Relaxed structures: WPdSi

Films of WPdSi with (010) faces were cut to different thicknesses. Each has the bulk's composition, and bare surfaces. Indices refer to the conventional cell of the ordered crystal (Pnma). The in-plane lattice was held at the bulk's, and all atoms relaxed.

The (010) surface of WPdSi (Pnma), 3.6 Å film, relaxed in PBE (VASP):
12
Lattice="7.4633 0 0 0 6.517 0 0 0 14.8205" pbc="T T F"
Pd 3.472 1.104 6.031
Pd 0.259 4.362 6.031
Si 0.286 2.015 6.44
Si 3.445 5.273 6.44
W 6.224 0.045 7.242
W 4.971 3.303 7.242
W 2.492 3.214 7.578
W 1.239 6.472 7.578
Si 4.018 1.244 8.38
Si 7.177 4.502 8.38
Pd 7.204 2.155 8.79
Pd 3.991 5.413 8.79

The (010) surface of WPdSi (Pnma), 5.5 Å film, relaxed in PBE (VASP):
18
Lattice="7.4633 0 0 0 6.517 0 0 0 16.641" pbc="T T F"
Si 0.891 1.726 6.277
Si 2.84 4.985 6.277
Pd 3.168 0.999 6.471
Pd 0.563 4.257 6.471
W 6.462 0.152 6.873
W 4.733 3.411 6.873
Si 4.787 1.363 8.321
Pd 7.189 2.39 8.321
W 2.652 3.174 8.321
Si 6.408 4.621 8.321
Pd 4.006 5.648 8.321
W 1.079 6.433 8.321
W 6.462 0.152 9.768
W 4.733 3.411 9.768
Pd 3.168 0.999 10.17
Pd 0.563 4.257 10.17
Si 0.891 1.726 10.364
Si 2.84 4.985 10.364

The (010) surface of WPdSi (Pnma), 7.3 Å film, relaxed in PBE (VASP):
24
Lattice="7.4633 0 0 0 6.517 0 0 0 18.4615" pbc="T T F"
Si 0.919 1.737 6.351
Si 2.812 4.996 6.351
Pd 3.147 0.883 6.507
Pd 0.584 4.142 6.507
W 6.492 0.096 6.843
W 4.703 3.355 6.843
Si 4.806 1.353 8.241
Si 6.389 4.612 8.241
W 2.66 3.09 8.27
W 1.071 6.349 8.27
Pd 7.063 2.267 8.394
Pd 4.132 5.526 8.394
Pd 3.332 0.991 10.068
Pd 0.4 4.25 10.068
W 6.392 0.168 10.192
Si 1.074 1.905 10.22
W 4.803 3.427 10.192
Si 2.658 5.164 10.22
W 2.76 3.162 11.619
W 0.972 6.421 11.619
Pd 6.879 2.375 11.955
Pd 4.316 5.634 11.955
Si 4.651 1.521 12.111
Si 6.544 4.78 12.111
